Relaxed structures: Cs2AgBiCl6

In Cs2AgBiCl6, one Ag atom in 4 was replaced by K or Pb. All runs used one cell of 40 atoms, in which the atoms and the lattice relaxed.

Cs2AgBiCl6 (Fm-3m), relaxed in vdW-DF3-opt2 (Quantum ESPRESSO):
{"group": "Fm-3m", "cell": {"a": 10.733}, "sites": [["Ag", "4b", 0, 0, 0.5], ["Bi", "4a", 0, 0, 0], ["Cl", "24e", 0, 0, 0.2522], ["Cs", "8c", 0.25, 0.25, 0.25]]}

Cs2AgBiCl6 (Fm-3m), relaxed in LDA (SIESTA):
{"group": "Fm-3m", "cell": {"a": 10.555}, "sites": [["Ag", "4b", 0, 0, 0.5], ["Bi", "4a", 0, 0, 0], ["Cl", "24e", 0, 0, 0.2546], ["Cs", "8c", 0.25, 0.25, 0.25]]}

K substituting for Ag in Cs2AgBiCl6 (Fm-3m), 1 in 4, relaxed in r2SCAN (VASP):
40
Lattice="-10.8189 -0.0348 -0.0125 0.0124 0.078 10.9548 0.0347 10.9149 0.0783" pbc="T T T"
Cl -8.105 -0.008 0.019
Cl -10.76 8.159 0.051
Cl -5.406 8.167 0.135
Cl -2.682 5.459 0.418
Cs -8.169 2.582 2.64
Cs -2.685 2.584 2.576
Cl -5.896 5.334 2.642
Cl -5.383 0.042 2.73
Cs -2.609 8.223 2.702
Cl -10.447 5.461 2.774
Cs -8.115 8.194 2.76
Cl 0.005 10.914 2.793
Cl -2.554 4.953 5.088
Cl -2.699 0.477 5.5
Cl -5.98 2.624 5.518
Cl -10.378 2.745 5.516
Bi -10.793 5.459 5.497
K -5.383 5.477 5.504
Cl -0.388 8.209 5.491
Cl -4.786 8.33 5.489
Cl -8.068 10.477 5.507
Ag -10.775 10.917 5.536
Bi -5.366 10.934 5.543
Cl -8.212 6 5.919
Cl -10.772 0.039 8.214
Cs -2.651 2.76 8.247
Cl -0.319 5.492 8.233
Cs -8.157 2.73 8.305
Cl -5.384 10.911 8.277
Cl -4.871 5.62 8.365
Cs -8.081 8.37 8.431
Cs -2.598 8.371 8.368
Cl -8.084 5.494 10.589
Cl -5.36 2.787 10.873
Cl -0.006 2.794 10.957
Ag -10.786 5.498 10.975
Bi -5.377 5.516 10.981
Bi -10.769 10.956 11.014
Ag -5.36 10.973 11.02
Cl -2.661 10.962 10.988

K substituting for Ag in Cs2AgBiCl6 (Fm-3m), 1 in 4, relaxed in PBEsol (Quantum ESPRESSO):
40
Lattice="-10.6878 -0.0514 -0.0148 0.0148 0.0814 10.803 0.0514 10.7961 0.0814" pbc="T T T"
Cl -7.985 -0.012 0.031
Cl -10.608 8.032 0.048
Cl -5.343 8.089 0.167
Cl -2.626 5.39 0.507
Cs -2.653 2.512 2.51
Cs -8.089 2.508 2.622
Cl -5.953 5.237 2.606
Cs -2.538 8.151 2.644
Cl -5.31 0.064 2.666
Cl -10.251 5.39 2.712
Cs -8.02 8.09 2.72
Cl 0.012 10.795 2.787
Cl -2.515 4.853 4.946
Cl -2.646 0.514 5.435
Bi -10.652 5.385 5.421
K -5.308 5.411 5.428
Cl -0.394 8.142 5.402
Cl -4.626 8.231 5.388
Cl -7.971 10.307 5.421
Cl -5.99 2.59 5.469
Cl -10.222 2.679 5.454
Ag -10.626 10.783 5.461
Bi -5.282 10.809 5.469
Cl -8.101 5.969 5.911
Cl -10.629 0.027 8.069
Cs -2.596 2.732 8.137
Cl -0.365 5.431 8.144
Cs -8.079 2.671 8.212
Cs -2.527 8.313 8.234
Cl -5.306 10.758 8.191
Cl -4.663 5.585 8.25
Cs -7.963 8.309 8.347
Cl -7.991 5.431 10.35
Cl -5.273 2.733 10.689
Cl -0.008 2.79 10.809
Ag -10.645 5.426 10.822
Bi -5.301 5.451 10.83
Cl -2.631 10.833 10.825
Bi -10.619 10.824 10.863
Ag -5.275 10.849 10.87

K substituting for Ag in Cs2AgBiCl6 (Fm-3m), 1 in 4, relaxed in vdW-DF3-opt2 (Quantum ESPRESSO):
40
Lattice="-10.7026 -0.0499 -0.0233 0.0232 0.1129 10.8811 0.0498 10.8335 0.1131" pbc="T T T"
Cl -7.994 -0.003 0.02
Cl -10.612 8.062 0.069
Cl -5.344 8.117 0.153
Cl -2.628 5.426 0.517
Cs -2.67 2.529 2.528
Cs -8.096 2.542 2.592
Cl -5.923 5.294 2.646
Cl -5.318 0.017 2.689
Cl -10.251 5.433 2.748
Cs -2.566 8.17 2.699
Cs -8.014 8.151 2.753
Cl 0.012 10.83 2.83
Cl -2.522 4.859 4.988
Cl -6.005 2.624 5.447
Cl -2.647 0.567 5.465
Cl -10.191 2.71 5.477
Bi -10.663 5.421 5.467
K -5.312 5.446 5.479
Cl -0.434 8.182 5.48
Cl -4.619 8.268 5.511
Cl -7.977 10.325 5.493
Ag -10.638 10.838 5.524
Bi -5.287 10.863 5.535
Cl -8.102 6.033 5.97
Cl -10.636 0.062 8.128
Cs -2.61 2.741 8.205
Cl -0.373 5.459 8.209
Cs -8.059 2.722 8.258
Cl -4.701 5.598 8.312
Cl -5.306 10.875 8.269
Cs -7.954 8.363 8.429
Cs -2.528 8.35 8.366
Cl -7.996 5.466 10.441
Cl -5.28 2.775 10.804
Cl -0.012 2.83 10.889
Ag -10.652 5.478 10.908
Bi -5.3 5.502 10.919
Cl -2.63 10.895 10.937
Bi -10.627 10.894 10.964
Ag -5.276 10.919 10.976

K substituting for Ag in Cs2AgBiCl6 (Fm-3m), 1 in 4, relaxed in LDA (SIESTA):
40
Lattice="-10.5058 -0.0664 -0.059 0.0595 0.1323 10.6688 0.0667 10.6403 0.1324" pbc="T T T"
Cl -7.823 -0.009 0.004
Cl -10.391 7.872 0.058
Cl -5.243 7.99 0.153
Cl -2.553 5.335 0.602
Cs -2.632 2.451 2.444
Cs -7.966 2.467 2.498
Cl -5.931 5.188 2.601
Cl -10.008 5.32 2.634
Cs -2.5 8.06 2.639
Cs -7.876 8.013 2.682
Cl -5.139 10.62 2.721
Cl 0.018 10.646 2.829
Cl -2.464 4.695 4.881
Cl -2.557 0.621 5.347
Cl -5.97 2.595 5.275
Bi -10.44 5.318 5.335
Cl -9.931 2.626 5.366
K -5.187 5.351 5.365
Cl -0.444 8.076 5.363
Cl -7.818 10.081 5.382
Ag -10.407 10.638 5.401
Bi -5.154 10.671 5.431
Cl -4.404 8.107 5.454
Cl -7.91 6.006 5.848
Cl -10.393 0.055 7.9
Cl -5.235 0.082 8.008
Cs -2.499 2.689 8.047
Cs -7.875 2.641 8.09
Cl -0.366 5.381 8.095
Cl -4.444 5.514 8.128
Cs -2.408 8.235 8.231
Cs -7.742 8.251 8.285
Cl -7.821 5.367 10.127
Cl -5.132 2.711 10.576
Cl 0.016 2.829 10.671
Ag -10.41 5.384 10.669
Bi -5.157 5.417 10.699
Bi -10.377 10.704 10.736
Cl -2.552 10.711 10.725
Ag -5.124 10.737 10.765

Pb substituting for Ag in Cs2AgBiCl6 (Fm-3m), 1 in 4, spin-polarized, relaxed in r2SCAN (VASP):
{"group": "Pm-3m", "cell": {"a": 10.952}, "sites": [["Ag", "3d", 0, 0, 0.5], ["Bi", "1a", 0, 0, 0], ["Bi", "3c", 0, 0.5, 0.5], ["Cl", "6e", 0, 0, 0.2502], ["Cl", "6f", 0.2461, 0.5, 0.5], ["Cl", "12h", 0, 0.2502, 0.5], ["Cs", "8g", 0.2413, 0.2413, 0.2413], ["Pb", "1b", 0.5, 0.5, 0.5]]}

Pb substituting for Ag in Cs2AgBiCl6 (Fm-3m), 1 in 4, spin-polarized, relaxed in PBEsol (Quantum ESPRESSO):
{"group": "Pm-3m", "cell": {"a": 10.835}, "sites": [["Ag", "3d", 0, 0, 0.5], ["Bi", "1a", 0, 0, 0], ["Bi", "3c", 0, 0.5, 0.5], ["Cl", "6e", 0, 0, 0.252], ["Cl", "6f", 0.2466, 0.5, 0.5], ["Cl", "12h", 0, 0.2481, 0.5], ["Cs", "8g", 0.2402, 0.2402, 0.2402], ["Pb", "1b", 0.5, 0.5, 0.5]]}

Pb substituting for Ag in Cs2AgBiCl6 (Fm-3m), 1 in 4, spin-polarized, relaxed in LDA (SIESTA):
{"group": "Pm-3m", "cell": {"a": 10.71}, "sites": [["Ag", "3d", 0, 0, 0.5], ["Bi", "1a", 0, 0, 0], ["Bi", "3c", 0, 0.5, 0.5], ["Cl", "6e", 0, 0, 0.2543], ["Cl", "6f", 0.2476, 0.5, 0.5], ["Cl", "12h", 0, 0.2458, 0.5], ["Cs", "8g", 0.2405, 0.2405, 0.2405], ["Pb", "1b", 0.5, 0.5, 0.5]]}
